Relaxed structures: CuBi2InSe5

In CuBi2InSe5, every In atom was replaced by Al, Sc or La. Each began in the structure of CuBi2InSe5, and the atoms and the lattice relaxed within its symmetry.

CuBi2LaSe5 (P3m1), held on the lattice of CuBi2InSe5, relaxed in PBE+D3(BJ) (GPAW):
{"group": "P3m1", "cell": {"a": 4.052, "c": 15.576}, "sites": [["Bi", "1a", 0, 0, 0.1602], ["Bi", "1a", 0, 0, 0.8119], ["Cu", "1b", "1/3", "2/3", 0.6384], ["La", "1c", "2/3", "1/3", 0.4152], ["Se", "1a", 0, 0, 0.5195], ["Se", "1b", "1/3", "2/3", 0.2919], ["Se", "1b", "1/3", "2/3", 0.9151], ["Se", "1c", "2/3", "1/3", 0.0592], ["Se", "1c", "2/3", "1/3", 0.6886]]}
